Relaxed structures: SnGe3Si2N8

One point defect at a time was put into SnGe3Si2N8: N vacancy (site 8 of 8); Ge vacancy (site 2 of 3). The perfect cell has 28 atoms. Its lattice was held, and the atoms relaxed.

A neutral N vacancy (site 8 of 8) in SnGe3Si2N8 (Pm), 28-atom cell, spin-polarized, relaxed in PBE (Quantum ESPRESSO):
27
Lattice="0 -6.1893 0 8.0461 0 0.0158 -4.0092 3.0946 7.0763" pbc="T T T"
N 5.664 -3.095 0.017
Sn 5.471 -4.799 1.075
Sn 5.471 -1.39 1.075
Si 2.312 -4.639 1.689
Si 2.312 -1.55 1.689
N 1.493 -3.095 2.096
N 1.502 0 2.09
N 3.889 -4.614 2.407
N 3.889 -1.576 2.407
N -1.056 -4.654 2.476
N -1.056 -1.535 2.476
Ge -0.205 -3.095 2.905
Ge -0.17 0 2.951
Ge 4.245 -1.547 4.212
Ge 4.245 1.547 4.212
N 0.03 -3.095 4.795
N 5.089 -3.095 4.825
N 0.062 0 4.794
N 5.1 0 4.821
N 2.483 -1.556 4.915
N 2.483 1.556 4.915
Si 1.682 -3.095 5.254
Si 1.689 0 5.387
Ge -1.462 -3.095 5.927
Ge -1.425 0 5.922
N -1.445 -1.55 6.992
N -1.445 1.55 6.992

A neutral Ge vacancy (site 2 of 3) in SnGe3Si2N8 (Pm), 28-atom cell, spin-polarized, relaxed in PBE (Quantum ESPRESSO):
27
Lattice="0 -6.1893 0 8.0461 0 0.0158 -4.0092 3.0946 7.0763" pbc="T T T"
Sn 5.513 -1.547 1.131
Sn 5.477 -4.642 1.259
Si 2.295 -1.547 1.623
Si 2.239 -4.642 1.668
N 1.48 -3.079 2.052
N 1.48 -0.016 2.052
N 3.81 -4.642 2.411
N 3.888 -1.547 2.359
N -0.989 -4.642 2.523
N -1.021 -1.547 2.476
Ge -0.155 -3.08 2.975
Ge -0.155 -0.015 2.975
Ge 4.187 -1.547 4.21
N 0.063 -3.025 4.811
N 5.136 -2.985 4.818
N 2.446 -1.547 4.829
N 0.063 -0.07 4.811
N 5.136 -0.11 4.818
N 2.25 1.547 4.798
Si 1.727 -3.087 5.353
Si 1.727 -0.008 5.353
Ge -1.457 -3.078 5.903
Ge -1.457 -0.016 5.903
N -1.44 1.547 6.949
N -1.447 -1.547 7.011
N 1.746 -3.056 7.067
N 1.746 -0.039 7.067
